SrSc2NbO6 (Pmc21)

SrSc2NbO6 was built from SrSc2TiO6 (Pmc21; itself made from GdScO3 by substitution) by replacing Ti by Nb.

PBEsol: plane-wave DFT, gave the structure
MACE-MPA-0: machine-learned potential, relaxed for itself

Computing times, on virtual CPUs of a shared Intel Xeon (Granite Rapids) server
Method | k-points | One run
PBEsol | 4×6×5 | 72 s on 1 CPU
r2SCAN | 4×6×5 | 2.2 min on 1 CPU
MACE-MPA-0 | n/a | under 1 s on 1 CPU
One run is the wall time to compute the 20-atom cell from scratch, at fixed geometry with those k-points, plus any analysis of its bands, orbitals and charges, which differs between methods.

The density of states is a broadened average over interpolated bands, and can be 20% or more from the value at the Fermi level itself.

data_SrSc2NbO6
_symmetry_space_group_name_H-M 'Pmc21'
_symmetry_Int_Tables_number 26
_cell_length_a 7.936
_cell_length_b 5.282
_cell_length_c 5.623
_cell_angle_alpha 90
_cell_angle_beta 90
_cell_angle_gamma 90
loop_
_atom_site_label
_atom_site_fract_x
_atom_site_fract_y
_atom_site_fract_z
O1 0.3467 0.4473 0.3134
O2 0.254 0.1201 0.654
O3 0 0.278 0.0351
O4 0.5 0.0888 0.9294
Sc1 0.2678 0.2359 0.0141
Nb1 0.5 0.7286 0.0915
Sr1 0 0.2552 0.4811

At 0 K, MACE-MPA-0 finds no imaginary vibration in a supercell of 80 atoms.

Property | PBEsol | MACE-MPA-0
Formation energy (eV/atom) | −3.099 | −3.146
Volume per atom (Å³) | 11.78 | 12.26
Bulk modulus (GPa) | n/a | 151
Density of states within 0.4 eV of E_F (states/eV per atom) | 0.18 | n/a

It has no band gap in PBEsol.